Crystal record: Ca2HfTiO6 (I4/m)

The starting structure is that of SrTiO3 (I4/mcm), with half of the Ti replaced by Hf and Sr replaced by Ca in one ordered arrangement.

We optimised the atoms and lattice with plane-wave HSE06 in VASP, keeping the symmetry. For comparison we relaxed it with r2SCAN (VASP) and the machine-learned potential SevenNet-0.

Computing times, on virtual CPUs of a shared AMD EPYC server
Method | k-points | One run
HSE06 (VASP) | 3×3×3 | 6.1 min on 16 CPUs
r2SCAN (VASP) | 7×7×7 | 5.1 min on 4 CPUs
LAK (VASP) | 7×7×7 | 9.4 min on 2 CPUs
RS-DDH (VASP) | 4×4×4 | 18 min on 16 CPUs
G0W0@r2SCAN (VASP) | 3×3×3 | 7.2 min on 12 CPUs
QSGW (VASP) | 2×2×2 | 36 min on 8 CPUs
SevenNet-0 | n/a | under 1 s on 1 CPU
One run is the wall time to compute the 10-atom cell from scratch, at fixed geometry with those k-points, plus any analysis of its bands, orbitals and charges, which differs between methods. One run of RS-DDH (VASP) leaves out the run for its permittivity. Semilocal runs correct the energies, forces and stresses of HSE06 (VASP) for a coarse k-mesh, and a single run's time leaves them out.

A machine-learned potential finds that this structure, once disturbed, distorts and gains at least 18 meV per atom. The HSE06 k-mesh is coarse, which can put its gap about 0.05 eV off.

Method | Band gap (eV) | Formation energy (eV/atom) | Volume per atom (Å³)
HSE06 | 4.61 | −3.398 | 11.98
r2SCAN | 3.45 | −3.574 | 12.03
SevenNet-0 | n/a | −3.269 | 12.33

In HSE06 the valence edge is mainly O p; the conduction edge is mainly Ti d. QSGW tends to overestimate gaps. The self-consistent QSGW in the program VASP gives a band gap of 5.89 eV.

At 0 K, SevenNet-0 finds it unstable, with imaginary vibration at the zone centre (down to 137i cm⁻¹).

The crystal is tetragonal (I4/m). Its primitive cell in JSON:
{"lattice_angstrom": [[-2.744, 3.9763, -2.744], [2.744, 3.9763, 2.744], [2.744, -3.9763, -2.744]], "species": ["O", "O", "O", "O", "O", "O", "Ca", "Ca", "Ti", "Hf"], "fractional": [[0.821, 0.3076, 0.1286], [0.3076, 0.179, 0.4865], [0.6924, 0.821, 0.5135], [0.179, 0.6924, 0.8714], [0.7562, 0.7562, 0.0], [0.2438, 0.2438, 0.0], [0.75, 0.25, 0.5], [0.25, 0.75, 0.5], [0.0, 0.0, 0.0], [0.5, 0.5, 0.0]]}